Relaxed structures: Zn4SeTe3

In Zn4SeTe3, every Zn atom was replaced by Be, Ca or Cd. Each began in the structure of Zn4SeTe3, and the atoms and the lattice relaxed within its symmetry.

Zn4SeTe3 (P-4m2), relaxed in PBE (CP2K):
{"group": "P-4m2", "cell": {"a": 4.314, "c": 12.149}, "sites": [["Se", "1d", 0, 0, 0.5], ["Te", "1a", 0, 0, 0], ["Te", "2f", 0.5, 0.5, 0.2589], ["Zn", "2g", 0, 0.5, 0.3873], ["Zn", "2g", 0, 0.5, 0.8699]]}

Ca4SeTe3 (P-4m2), unstable to distortion according to a learned potential, relaxed in PBEsol (VASP):
{"group": "P-4m2", "cell": {"a": 5.436, "c": 9.615}, "sites": [["Ca", "2g", 0, 0.5, 0.4263], ["Ca", "2g", 0, 0.5, 0.8643], ["Se", "1d", 0, 0, 0.5], ["Te", "1a", 0, 0, 0], ["Te", "2f", 0.5, 0.5, 0.2787]]}
